Relaxed structures: Sc3InN4

In Sc3InN4, a fraction x of the Sc atoms was replaced by Al. Every composition used one cell of 16 atoms with 6 of these sites, and the atoms and the lattice relaxed.

Sc2AlInN4 (P2/m), relaxed in PBEsol (VASP):
{"group": "P2/m", "cell": {"a": 5.429, "b": 3.135, "c": 10.373, "beta": 99.92}, "sites": [["Al", "2m", 0.249, 0, 0.7432], ["In", "1a", 0, 0, 0], ["In", "1e", 0.5, 0.5, 0], ["N", "2m", 0.1192, 0, 0.3745], ["N", "2m", 0.3868, 0, 0.1358], ["N", "2n", 0.1347, 0.5, 0.8596], ["N", "2n", 0.3692, 0.5, 0.6288], ["Sc", "1f", 0, 0.5, 0.5], ["Sc", "1g", 0.5, 0, 0.5], ["Sc", "2n", 0.2491, 0.5, 0.2508]]}

Al3InN4 (C2/m), relaxed in PBEsol (VASP):
{"group": "C2/m", "cell": {"a": 5.14, "b": 2.968, "c": 9.954, "beta": 99.91}, "sites": [["Al", "2d", 0, 0.5, 0.5], ["Al", "4i", 0.2456, 0, 0.737], ["In", "2a", 0, 0, 0], ["N", "4i", 0.1164, 0.5, 0.8499], ["N", "4i", 0.1273, 0, 0.3818]]}
